Relaxed structures: WMo2S3Te3

Sheets with different numbers of layers were taken from layered WMo2S3Te3, stacked as in the bulk. Each sheet stands free in vacuum, and its atoms and in-plane lattice relaxed.

WMo2S3Te3 (Cm), relaxed in rVV10:
{"group": "Cm", "cell": {"a": 16.479, "b": 3.408, "c": 7.693, "beta": 112.57}, "sites": [["Mo", "2a", 0.162, 0.5, 0.3449], ["Mo", "2a", 0.3278, 0, 0.6776], ["S", "2a", 0.0563, 0, 0.3582], ["S", "2a", 0.2226, 0.5, 0.6918], ["S", "2a", 0.3904, 0, 0.0266], ["Te", "2a", 0.004, 0.5, 0.739], ["Te", "2a", 0.1715, 0, 0.0722], ["Te", "2a", 0.3376, 0.5, 0.4058], ["W", "2a", 0.4956, 0.5, 0.014]]}

WMo2S3Te3 (Cm), relaxed in r2SCAN+rVV10:
{"group": "Cm", "cell": {"a": 16.392, "b": 3.354, "c": 7.667, "beta": 113.44}, "sites": [["Mo", "2a", 0.1719, 0.5, 0.3228], ["Mo", "2a", 0.3378, 0, 0.6556], ["S", "2a", 0.1088, 0.5, 0.9753], ["S", "2a", 0.2766, 0, 0.3102], ["S", "2a", 0.4431, 0.5, 0.6438], ["Te", "2a", 0.1633, 0, 0.5918], ["Te", "2a", 0.3294, 0.5, 0.9254], ["Te", "2a", 0.4969, 0, 0.2586], ["W", "2a", 0.0042, 0, 0.9867]]}

A sheet of WMo2S3Te3 (Cm), 1 layer, relaxed in r2SCAN+D3(BJ):
9
Lattice="8.8663 -0.0003 0 -0.6329 3.2901 0 0 0 16.4204" pbc="T T F"
Te 3.801 0.731 6.536
Te 0.636 1.828 6.545
Te 6.331 2.924 6.53
Mo 5.699 1.096 8.418
Mo 2.545 2.196 8.425
W 8.221 3.287 8.438
S 3.807 0.732 9.898
S 0.624 1.826 9.897
S 6.336 2.925 9.893

A sheet of WMo2S3Te3 (Cm), 1 layer, relaxed in rVV10:
9
Lattice="8.998 -0.0003 0 -0.6423 3.339 0 0 0 16.4204" pbc="T T F"
Te 3.857 0.742 6.506
Te 0.645 1.855 6.517
Te 6.425 2.967 6.501
Mo 5.783 1.112 8.423
Mo 2.585 2.228 8.43
W 8.343 3.336 8.445
S 3.864 0.743 9.921
S 0.634 1.853 9.921
S 6.429 2.968 9.916

A sheet of WMo2S3Te3 (Cm), 1 layer, relaxed in r2SCAN+rVV10:
9
Lattice="8.8658 -0.0003 0 -0.6329 3.2899 0 0 0 16.4204" pbc="T T F"
Te 3.8 0.731 6.536
Te 0.636 1.828 6.545
Te 6.331 2.924 6.53
Mo 5.699 1.096 8.417
Mo 2.545 2.195 8.425
W 8.221 3.287 8.437
S 3.807 0.732 9.899
S 0.624 1.826 9.897
S 6.336 2.925 9.894

A sheet of WMo2S3Te3 (Cm), 2 layers, relaxed in r2SCAN+D3(BJ):
18
Lattice="8.8684 -0.0006 0 -0.6331 3.2913 0 0 0 23.0407" pbc="T T F"
Te 3.803 0.731 6.508
Te 0.638 1.829 6.516
Te 6.333 2.924 6.502
Mo 5.702 1.096 8.389
Mo 2.546 2.196 8.395
W 8.225 3.288 8.406
S 3.808 0.732 9.866
S 0.625 1.826 9.863
S 6.339 2.925 9.861
Te 5.704 1.096 13.196
Te 2.531 2.193 13.181
Te -0.633 3.291 13.189
Mo 1.9 0.365 15.07
Mo 7.613 1.464 15.077
W 4.423 2.556 15.088
S 0.007 0.001 16.546
S 5.691 1.094 16.545
S 2.537 2.194 16.542

A sheet of WMo2S3Te3 (Cm), 2 layers, relaxed in rVV10:
18
Lattice="9.0115 -0.0007 0 -0.6434 3.3447 0 0 0 23.0407" pbc="T T F"
Te 3.865 0.742 6.467
Te 0.648 1.857 6.476
Te 6.435 2.97 6.462
Mo 5.794 1.113 8.381
Mo 2.588 2.23 8.387
W 8.358 3.34 8.401
S 3.869 0.743 9.876
S 0.636 1.855 9.875
S 6.44 2.971 9.871
Te 0 0.001 13.172
Te 5.795 1.115 13.181
Te 2.572 2.23 13.165
Mo 1.93 0.372 15.087
Mo 7.737 1.489 15.095
W 4.493 2.599 15.109
S 0.007 0.002 16.58
S 5.783 1.113 16.58
S 2.577 2.23 16.576

A sheet of WMo2S3Te3 (Cm), 2 layers, relaxed in r2SCAN+rVV10:
18
Lattice="8.8739 -0.0005 0 -0.6335 3.2933 0 0 0 23.0407" pbc="T T F"
Te 3.806 0.731 6.489
Te 0.638 1.83 6.496
Te 6.337 2.926 6.482
Mo 5.706 1.097 8.369
Mo 2.547 2.197 8.375
W 8.23 3.29 8.386
S 3.81 0.732 9.848
S 0.625 1.827 9.845
S 6.343 2.927 9.843
Te 5.707 1.097 13.214
Te 2.533 2.194 13.2
Te -0.633 3.293 13.207
Mo 1.901 0.365 15.089
Mo 7.617 1.465 15.096
W 4.425 2.558 15.107
S 0.007 0.001 16.566
S 5.694 1.095 16.565
S 2.539 2.195 16.562
